Relaxed structures: Ge3Si3N8

One point defect at a time was put into Ge3Si3N8: Ge vacancy (site 1 of 2); Ge vacancy (site 2 of 2); Si interstitial. The perfect cell has 28 atoms. Its lattice was held, and the atoms relaxed.

A neutral Ge vacancy (site 1 of 2) in Ge3Si3N8 (C2), 28-atom cell, spin-polarized, relaxed in PBEsol:
27
Lattice="-6.577 0 -0.0004 0 -6.6395 0 -0.0179 0 6.6864" pbc="T T T"
Si 0 -0.764 0
N -4.793 -4.841 0.218
N -5.131 -1.762 0.19
Ge -1.668 -3.349 0.791
N -0.186 -6.395 1.425
N -3.204 -0.217 1.542
Si -5.732 -4.983 1.642
Si -4.147 -1.641 1.659
N -0.205 -3.609 1.885
N -3.202 -3.132 1.863
Ge -1.7 -6.631 2.507
N -4.702 -5.132 3.076
N -5.146 -1.464 3.068
Si -3.297 -4.108 3.343
Ge -0.009 -2.54 3.343
N -1.893 -5.132 3.61
N -1.449 -1.464 3.618
Ge -4.895 -6.631 4.179
N -6.39 -3.609 4.801
N -3.393 -3.132 4.823
Si -0.863 -4.983 5.044
Si -2.447 -1.641 5.027
N -3.391 -0.217 5.144
N -6.409 -6.395 5.261
Ge -4.927 -3.349 5.895
N -1.802 -4.841 6.468
N -1.464 -1.762 6.496

A neutral Si interstitial in Ge3Si3N8 (C2), 28-atom cell, relaxed in PBEsol:
29
Lattice="-6.577 0 -0.0004 0 -6.6395 0 -0.0179 0 6.6864" pbc="T T T"
N -4.557 -4.746 0.113
N -5.299 -1.942 0.184
N -6.277 -6.413 1.199
Si -0.982 -5.262 1.329
Ge -1.683 -2.338 1.298
N -3.4 -0.398 1.447
Si -5.263 -5.077 1.598
Si -4.4 -1.778 1.641
N -6.581 -3.991 1.907
N -3.311 -3.109 1.926
Ge -2.089 -6.56 2.732
N -4.554 -5.179 3.13
N -5.284 -1.561 3.077
Ge -0.201 -2.581 3.223
Si -3.326 -4.016 3.425
N -1.564 -1.371 3.724
N -2.046 -5.048 3.848
Ge -5.03 -0.043 4.058
N -6.515 -3.574 4.784
N -3.506 -3.054 4.815
Si -2.556 -1.666 5.037
N -6.431 -6.377 5.136
Si -0.861 -4.978 5.051
N -3.623 -0.358 5.151
Ge -5.009 -3.34 5.78
N -1.485 -1.583 6.349
N -1.753 -4.995 6.53
Si -6.526 -0.774 6.518
Ge -3.296 -5.976 6.578
